Relaxed structures: ZrSnS4

In ZrSnS4, a fraction x of the Zr atoms was replaced by Hf. Every composition used one cell of 12 atoms with 2 of these sites, and the atoms and the lattice relaxed.

ZrSnS4 (I-4m2), relaxed in r2SCAN (VASP):
{"group": "I-4m2", "cell": {"a": 5.009, "c": 12.394}, "sites": [["S", "4e", 0, 0, 0.2032], ["S", "4f", 0, 0.5, 0.0449], ["Sn", "2a", 0, 0, 0], ["Zr", "2c", 0, 0.5, 0.25]]}

ZrSnS4 (I-4m2), relaxed in PBE (GPAW):
{"group": "I-4m2", "cell": {"a": 4.997, "c": 12.701}, "sites": [["S", "4e", 0, 0, 0.2013], ["S", "4f", 0, 0.5, 0.0494], ["Sn", "2a", 0, 0, 0], ["Zr", "2c", 0, 0.5, 0.25]]}

ZrSnS4 (I-4m2), relaxed in PBEsol (CP2K):
{"group": "I-4m2", "cell": {"a": 4.994, "c": 12.667}, "sites": [["S", "4e", 0, 0, 0.2037], ["S", "4f", 0, 0.5, 0.0503], ["Sn", "2a", 0, 0, 0], ["Zr", "2c", 0, 0.5, 0.25]]}

HfZrSn2S8 (C222), unstable to distortion according to a learned potential, relaxed in PBE (GPAW):
{"group": "C222", "cell": {"a": 7.069, "b": 12.61, "c": 7.07}, "sites": [["Hf", "2b", 0, 0.5, 0], ["S", "4g", 0, 0.2994, 0], ["S", "4h", 0, 0.2013, 0.5], ["S", "8l", 0.2492, 0.4528, 0.7511], ["Sn", "4k", 0.25, 0.25, 0.7508], ["Zr", "2d", 0, 0, 0.5]]}

HfZrSn2S8 (C222), unstable to distortion according to a learned potential, relaxed in PBEsol (CP2K):
{"group": "C222", "cell": {"a": 7.058, "b": 12.536, "c": 7.06}, "sites": [["Hf", "2d", 0, 0, 0.5], ["S", "4g", 0, 0.2991, 0], ["S", "4h", 0, 0.1992, 0.5], ["S", "8l", 0.2487, 0.0441, 0.7481], ["Sn", "4k", 0.25, 0.25, 0.7487], ["Zr", "2b", 0, 0.5, 0]]}

HfSnS4 (I-4m2), relaxed in r2SCAN (VASP):
{"group": "I-4m2", "cell": {"a": 4.993, "c": 12.188}, "sites": [["Hf", "2c", 0, 0.5, 0.25], ["S", "4e", 0, 0, 0.207], ["S", "4f", 0, 0.5, 0.0448], ["Sn", "2a", 0, 0, 0]]}

HfSnS4 (I-4m2), relaxed in PBE (GPAW):
{"group": "I-4m2", "cell": {"a": 4.998, "c": 12.537}, "sites": [["Hf", "2c", 0, 0.5, 0.25], ["S", "4e", 0, 0, 0.2041], ["S", "4f", 0, 0.5, 0.0488], ["Sn", "2a", 0, 0, 0]]}

HfSnS4 (I-4m2), relaxed in PBEsol (CP2K):
{"group": "I-4m2", "cell": {"a": 4.984, "c": 12.437}, "sites": [["Hf", "2c", 0, 0.5, 0.25], ["S", "4e", 0, 0, 0.2077], ["S", "4f", 0, 0.5, 0.0499], ["Sn", "2a", 0, 0, 0]]}
